Relaxed structures: Mg5Cd

Films of Mg5Cd with (010) faces were cut to different thicknesses. Each has the bulk's composition, and bare surfaces. Indices refer to the conventional cell of the ordered crystal (C2/m). On the hexagonal axes of the simpler crystal in which Mg and Cd aren't told apart, (010) is of the type {11-20}. The in-plane lattice was held at the bulk's, and all atoms relaxed.

The (010) surface of Mg5Cd (C2/m), 4.8 Å film, relaxed in PBE (VASP):
12
Lattice="10.2616 -0.0003 0 -0.0521 5.4837 0 0 0 16.1528" pbc="T T F"
Mg 6.433 1.851 6.546
Mg 3.776 3.632 6.546
Mg 1.207 1.778 6.559
Mg 9.003 3.706 6.559
Mg 3.845 0.868 8.076
Cd 8.923 0.873 8.076
Cd 1.286 4.61 8.076
Mg 6.365 4.615 8.076
Mg 1.207 1.778 9.594
Mg 6.433 1.851 9.606
Mg 3.776 3.632 9.606
Mg 9.003 3.706 9.594

The (010) surface of Mg5Cd (C2/m), 9.5 Å film, relaxed in PBE (VASP):
24
Lattice="10.2616 -0.0003 0 -0.0521 5.4837 0 0 0 20.9071" pbc="T T F"
Mg 1.212 1.82 6.605
Mg 6.431 1.897 6.552
Mg 3.778 3.587 6.552
Mg 8.998 3.663 6.605
Mg 3.838 0.864 8.016
Cd 8.932 0.891 8.049
Cd 1.277 4.593 8.049
Mg 6.371 4.62 8.016
Mg 1.254 1.816 9.669
Mg 6.399 1.851 9.668
Mg 3.811 3.632 9.668
Mg 8.955 3.667 9.669
Mg 3.837 0.891 11.239
Mg 8.981 0.925 11.238
Mg 1.228 4.558 11.238
Mg 6.373 4.593 11.239
Cd 1.303 1.851 12.858
Mg 6.397 1.878 12.891
Mg 3.812 3.606 12.891
Cd 8.906 3.633 12.858
Mg 9.024 0.921 14.302
Mg 1.186 4.562 14.302
Mg 3.804 0.845 14.355
Mg 6.405 4.639 14.355

The (010) surface of Mg5Cd (C2/m), 14.3 Å film, relaxed in PBE (VASP):
36
Lattice="10.2616 -0.0003 0 -0.0521 5.4837 0 0 0 25.6614" pbc="T T F"
Mg 6.436 1.891 6.522
Mg 3.774 3.592 6.522
Mg 1.208 1.81 6.586
Mg 9.001 3.674 6.586
Mg 3.841 0.872 7.997
Mg 6.369 4.612 7.997
Cd 8.93 0.899 8.057
Cd 1.28 4.584 8.057
Mg 6.398 1.837 9.637
Mg 3.812 3.646 9.637
Mg 1.254 1.798 9.656
Mg 8.955 3.686 9.656
Mg 3.836 0.895 11.247
Mg 6.373 4.588 11.247
Mg 8.984 0.936 11.276
Mg 1.225 4.547 11.276
Cd 1.299 1.816 12.831
Mg 6.4 1.857 12.831
Mg 3.81 3.627 12.831
Cd 8.911 3.667 12.831
Mg 3.836 0.895 14.414
Mg 8.984 0.936 14.385
Mg 1.225 4.547 14.385
Mg 6.373 4.588 14.414
Mg 1.254 1.798 16.005
Mg 6.398 1.837 16.024
Mg 3.812 3.646 16.024
Mg 8.955 3.686 16.005
Cd 8.93 0.899 17.605
Cd 1.28 4.584 17.605
Mg 3.841 0.872 17.664
Mg 6.369 4.612 17.664
Mg 1.208 1.81 19.075
Mg 6.436 1.891 19.14
Mg 3.774 3.592 19.14
Mg 9.001 3.674 19.075
